Computed properties of Hf3Zr2Mn (Cmmm)

The starting structure is a calculated one from the Alexandria database (agm005672142).

Method
Structure relaxed by r2SCAN in the program VASP. Also run on that structure: the hybrid HSE06 (VASP). Relaxed separately: PBEsol (Quantum ESPRESSO) and the machine-learned potential MACE-MPA-0.

Computing times, on virtual CPUs of a shared Intel Xeon server
Method | k-points | One run
r2SCAN (VASP) | 8×8×11 | not given
PBEsol (Quantum ESPRESSO) | 8×8×11 | 3 min on 8 CPUs
TM (VASP) | 8×8×11 | not given
r2SCAN+rVV10 (VASP) | 8×8×11 | not given
HSE06 (VASP) | 8×8×10 | not given
MACE-MPA-0 | n/a | under 1 s on 1 CPU
One run is the wall time to compute the 6-atom cell from scratch, at fixed geometry with those k-points, plus any analysis of its bands, orbitals and charges, which differs between methods. HSE06 (VASP) takes its exact exchange from every second k-point along each axis.

The properties listed below are for a state with no moment on Mn. The formation energy's elemental references include antiferromagnetic fcc Mn. HSE06 tends to make a metal's bands too wide and its moments too large, so a GGA is often nearer to measurement. The density of states is a broadened average over interpolated bands, and can be 20% or more from the value at the Fermi level itself.

Structure
The crystal is orthorhombic (Cmmm). Its primitive cell in extended XYZ format, in Å:
6
Lattice="2.4414 -7.6912 0 2.4414 7.6912 0 0 0 3.2668" pbc="T T T"
Mn 2.441 0 1.633
Zr 2.441 -4.867 1.633
Zr 2.441 4.867 1.633
Hf 0 0 0
Hf 2.441 -1.985 0
Hf 2.441 1.985 0

Stability
At 0 K, PBEsol in the program VASP finds it unstable, with imaginary vibration at the zone centre (down to 72i cm⁻¹).

Properties
Property | Method and value
Formation energy (eV/atom) | r2SCAN gives 0.011, PBEsol gives −0.042, MACE-MPA-0 gives −0.023
Volume per atom (Å³) | r2SCAN gives 20.45, PBEsol gives 19.80, MACE-MPA-0 gives 20.39
Bulk modulus (GPa) | MACE-MPA-0 gives 110
Density of states at E_F (states/eV per atom) | r2SCAN gives 0.56, HSE06 gives 0.39, PBEsol gives 0.69
Highest phonon at Γ (cm⁻¹) | MACE-MPA-0 gives 196

It has no band gap in r2SCAN, and the states at the Fermi level are mainly Zr d and Hf d. It has none in HSE06 either.